Relaxed structures: TlBr2I

In TlBr2I, one Br atom in 16 was replaced by Se or Te. All runs used one cell of 32 atoms, in which the atoms and the lattice relaxed.

TlBr2I (C2/m), relaxed in rVV10 (our DFT code):
{"group": "C2/m", "cell": {"a": 10.477, "b": 4.821, "c": 5.806, "beta": 97.34}, "sites": [["Br", "4i", 0.1989, 0.5, 0.229], ["I", "2d", 0, 0.5, 0.5], ["Tl", "2a", 0, 0, 0]]}

TlBr2I (C2/m), relaxed in LDA (CP2K):
{"group": "C2/m", "cell": {"a": 10.309, "b": 4.67, "c": 5.592, "beta": 97.25}, "sites": [["Br", "4i", 0.1995, 0, 0.2243], ["I", "2c", 0, 0, 0.5], ["Tl", "2b", 0, 0.5, 0]]}

Se substituting for Br in TlBr2I (C2/m), 1 in 16, spin-polarized, relaxed in rVV10 (our DFT code):
32
Lattice="-5.9954 10.5582 -0.708 -5.9954 -10.5582 -0.708 -5.3719 0 8.6304" pbc="T T T"
Br -10.696 1.882 -0.677
Br -4.701 6.037 0.031
Br -4.657 -4.55 0.175
Br -4.657 1.91 0.175
Tl -10.985 -1.32 0.446
Tl -5.227 -1.32 0.978
I -8.764 -3.953 1.287
I -8.764 1.314 1.287
I -8.763 6.649 1.419
Tl -6.501 -6.635 1.965
Tl -6.501 3.996 1.965
I -2.767 1.27 2.127
Br -12.785 0.688 2.529
Br -6.898 -3.346 3.222
Br -6.898 0.706 3.222
Br -6.79 7.23 3.237
Br -10.464 -6.6 3.75
Br -10.464 3.96 3.75
Br -10.278 -1.32 4.002
Se -4.67 -1.32 4.511
I -14.964 -1.32 5.043
I -8.522 -6.598 5.726
Tl -11.461 -3.902 5.738
Tl -11.461 1.263 5.738
I -8.522 3.958 5.726
Tl -11.536 6.584 5.674
I -8.586 -1.32 6.163
Tl -5.541 1.334 6.382
Br -12.753 -6.589 7.158
Br -12.753 3.949 7.158
Br -12.763 -1.32 7.297
Br -6.712 -1.32 8.226
